Relaxed structures: TaCo3

One point defect at a time was put into TaCo3: Co vacancy; Ta vacancy. The perfect cell has 32 atoms. Its lattice was held, and the atoms relaxed.

A neutral Co vacancy in TaCo3 (Pm-3m), 32-atom cell, relaxed in PBEsol:
{"group": "P4/mmm", "cell": {"a": 7.178, "c": 7.178}, "sites": [["Co", "1b", 0, 0, 0.5], ["Co", "1c", 0.5, 0.5, 0], ["Co", "1d", 0.5, 0.5, 0.5], ["Co", "2e", 0, 0.5, 0.5], ["Co", "2f", 0, 0.5, 0], ["Co", "8s", 0, 0.2501, 0.2536], ["Co", "8t", 0.2509, 0.5, 0.2466], ["Ta", "4j", 0.2423, 0.2423, 0], ["Ta", "4k", 0.2525, 0.2525, 0.5]]}

A neutral Ta vacancy in TaCo3 (Pm-3m), 32-atom cell, spin-polarized, relaxed in PBEsol:
{"group": "Pm-3m", "cell": {"a": 7.178}, "sites": [["Co", "12i", 0, 0.2401, 0.2401], ["Co", "12j", 0.2494, 0.2494, 0.5], ["Ta", "1b", 0.5, 0.5, 0.5], ["Ta", "3c", 0, 0.5, 0.5], ["Ta", "3d", 0, 0, 0.5]]}
